Relaxed structures: Sc2InN3

One point defect at a time was put into Sc2InN3: In vacancy; Sc-on-In antisite. The perfect cell has 30 atoms. Its lattice was held, and the atoms relaxed.

A neutral In vacancy in Sc2InN3 (Immm), 30-atom cell, spin-polarized, relaxed in PBEsol (VASP):
{"group": "C2/m", "cell": {"a": 10.674, "b": 9.579, "c": 7.879, "beta": 119.65}, "sites": [["In", "4i", 0.1, 0.5, 0.3972], ["In", "4i", 0.1928, 0, 0.8082], ["N", "2c", 0, 0, 0.5], ["N", "4h", 0, 0.3224, 0.5], ["N", "4i", 0.1022, 0.5, 0.8996], ["N", "4i", 0.2046, 0, 0.3111], ["N", "8j", 0.1027, 0.1855, 0.8959], ["N", "8j", 0.1983, 0.3231, 0.2975], ["Sc", "4g", 0, 0.3285, 0], ["Sc", "8j", 0.0966, 0.1656, 0.3927], ["Sc", "8j", 0.2071, 0.3359, 0.8024]]}

A neutral Sc-on-In antisite in Sc2InN3 (Immm), 30-atom cell, relaxed in PBEsol (VASP):
{"group": "C2/m", "cell": {"a": 10.674, "b": 9.579, "c": 7.879, "beta": 119.65}, "sites": [["In", "4i", 0.1032, 0.5, 0.4037], ["In", "4i", 0.1985, 0, 0.802], ["N", "2c", 0, 0, 0.5], ["N", "4h", 0, 0.3245, 0.5], ["N", "4i", 0.0995, 0.5, 0.8983], ["N", "4i", 0.193, 0, 0.289], ["N", "8j", 0.0979, 0.1734, 0.9039], ["N", "8j", 0.2013, 0.3251, 0.3014], ["Sc", "2a", 0, 0, 0], ["Sc", "4g", 0, 0.3331, 0], ["Sc", "8j", 0.0998, 0.1673, 0.3996], ["Sc", "8j", 0.2004, 0.3328, 0.8009]]}
